Relaxed structures: Y2ZnAl

Films of Y2ZnAl with (110) faces were cut to different thicknesses. Each has the bulk's composition, and bare surfaces. The in-plane lattice was held at the bulk's, and all atoms relaxed.

The (110) surface of Y2ZnAl (P4/mmm), 5.0 Å film, relaxed in r2SCAN:
8
Lattice="7.2726 0 0 0 5.0335 0 0 0 15.4877" pbc="T T F"
Y 1.753 2.517 6.292
Y 5.519 2.517 6.292
Zn 0 0 6.776
Al 3.636 0 6.813
Zn 0 2.517 8.712
Al 3.636 2.517 8.675
Y 1.753 0 9.196
Y 5.519 0 9.196

The (110) surface of Y2ZnAl (P4/mmm), 5.0 Å film, relaxed in PBEsol:
8
Lattice="7.2024 0 0 0 4.9748 0 0 0 15.4877" pbc="T T F"
Y 1.735 2.487 6.307
Y 5.467 2.487 6.307
Zn 0 0 6.8
Al 3.601 0 6.812
Zn 0 2.487 8.687
Al 3.601 2.487 8.676
Y 1.735 0 9.181
Y 5.467 0 9.181

The (110) surface of Y2ZnAl (P4/mmm), 7.5 Å film, relaxed in r2SCAN:
12
Lattice="7.2726 0 0 0 5.0335 0 0 0 17.9755" pbc="T T F"
Al 3.636 0 6.515
Y 1.787 2.517 6.483
Y 5.486 2.517 6.483
Zn 0 0 6.553
Y 1.749 0 8.988
Y 5.524 0 8.988
Zn 0 2.517 8.988
Al 3.636 2.517 8.988
Zn 0 0 11.422
Al 3.636 0 11.46
Y 1.787 2.517 11.493
Y 5.486 2.517 11.493

The (110) surface of Y2ZnAl (P4/mmm), 7.5 Å film, relaxed in PBEsol:
12
Lattice="7.2024 0 0 0 4.9748 0 0 0 17.9755" pbc="T T F"
Al 3.601 0 6.546
Y 1.768 2.487 6.525
Y 5.435 2.487 6.525
Zn 0 0 6.591
Y 1.732 0 8.988
Y 5.471 0 8.988
Zn 0 2.487 8.988
Al 3.601 2.487 8.988
Zn 0 0 11.385
Al 3.601 0 11.43
Y 1.768 2.487 11.45
Y 5.435 2.487 11.45

The (110) surface of Y2ZnAl (P4/mmm), 10.0 Å film, relaxed in r2SCAN:
16
Lattice="7.2726 0 0 0 5.0335 0 0 0 20.4632" pbc="T T F"
Y 1.776 2.517 6.357
Y 5.497 2.517 6.357
Zn 0 0 6.576
Al 3.636 0 6.58
Zn 0 2.517 8.82
Al 3.636 2.517 8.837
Y 1.763 0 9.085
Y 5.51 0 9.085
Y 1.763 2.517 11.378
Y 5.51 2.517 11.378
Zn 0 0 11.644
Al 3.636 0 11.626
Zn 0 2.517 13.887
Al 3.636 2.517 13.883
Y 1.776 0 14.107
Y 5.497 0 14.107

The (110) surface of Y2ZnAl (P4/mmm), 10.0 Å film, relaxed in PBEsol:
16
Lattice="7.2024 0 0 0 4.9748 0 0 0 20.4632" pbc="T T F"
Y 1.757 2.487 6.411
Y 5.446 2.487 6.411
Zn 0 0 6.641
Al 3.601 0 6.62
Zn 0 2.487 8.837
Al 3.601 2.487 8.854
Y 1.743 0 9.101
Y 5.459 0 9.101
Y 1.743 2.487 11.362
Y 5.459 2.487 11.362
Zn 0 0 11.626
Al 3.601 0 11.61
Zn 0 2.487 13.822
Al 3.601 2.487 13.843
Y 1.757 0 14.052
Y 5.446 0 14.052
